Computed properties of SrCa3S4 (R-3m)

SrCa3S4 was built from SrPb3S4 (R-3m) by replacing Pb by Ca.

Structure relaxed by r2SCAN in our DFT code. Also run on that structure: the hybrid HSE06 (our DFT code). Relaxed separately: PBEsol (our DFT code) and the machine-learned potential SevenNet-0.

Computing times, on virtual CPUs of a shared AMD EPYC server
Method | k-points | One run
r2SCAN (our DFT code) | 6×6×6 | 35 s on 1 CPU
PBEsol (our DFT code) | 6×6×6 | 17 s on 1 CPU
LAK (VASP) | 6×6×6 | not given
mTASK (VASP) | 6×6×6 | not given
HSE06 (our DFT code) | 4×4×4 | 31 s on 2 CPUs
DD-RSH-CAM (our DFT code) | 4×4×4 | 44 s on 2 CPUs
SevenNet-0 | n/a | under 1 s on 1 CPU
One run is the wall time to compute the 8-atom cell from scratch, at fixed geometry with those k-points, plus any analysis of its bands, orbitals and charges, which differs between methods. One run of DD-RSH-CAM (our DFT code) leaves out the run for its permittivity.

The formation energy's elemental references include the S8 molecule.

The crystal is trigonal (R-3m). Its primitive cell in POSCAR format:
SrCa3S4
1.0
3.5408 2.0443 0
0 -4.0885 0
-1.1803 2.0443 -13.3642
S Sr Ca
4 1 3
Direct
0.8739 0.7478 0.6218
0.1261 0.2522 0.3782
0.6216 0.2433 0.8649
0.3784 0.7567 0.1351
0 0 0
0.5 0 0.5
0.7522 0.5043 0.2565
0.2478 0.4957 0.7435

Sr has 6 S at 2.97 Å; Ca has 6 S at 2.86 to 2.87 Å.

Property | Method and value
Band gap (eV) | r2SCAN gives 2.80, HSE06 gives 3.39, PBEsol gives 2.16
Formation energy (eV/atom) | r2SCAN gives −2.472, PBEsol gives −2.213, SevenNet-0 gives −2.141
Volume per atom (Å³) | r2SCAN gives 24.18, PBEsol gives 23.37, SevenNet-0 gives 24.42
Mean static permittivity | r2SCAN gives 10.8, PBEsol gives 11.7
Bulk modulus (GPa) | PBEsol gives 59, SevenNet-0 gives 56
Harmonic-mean electron mass (m_e) | r2SCAN gives 0.422, PBEsol gives 0.399
Harmonic-mean hole mass (m_e) | r2SCAN gives 0.54, PBEsol gives 0.48

In r2SCAN the gap is indirect; the valence edge is mainly S p; the conduction edge is mainly Ca d and Sr d. mTASK in the program VASP disagrees on the band gap, giving 4.28 eV.

At 0 K, r2SCAN finds no imaginary vibration at the zone centre.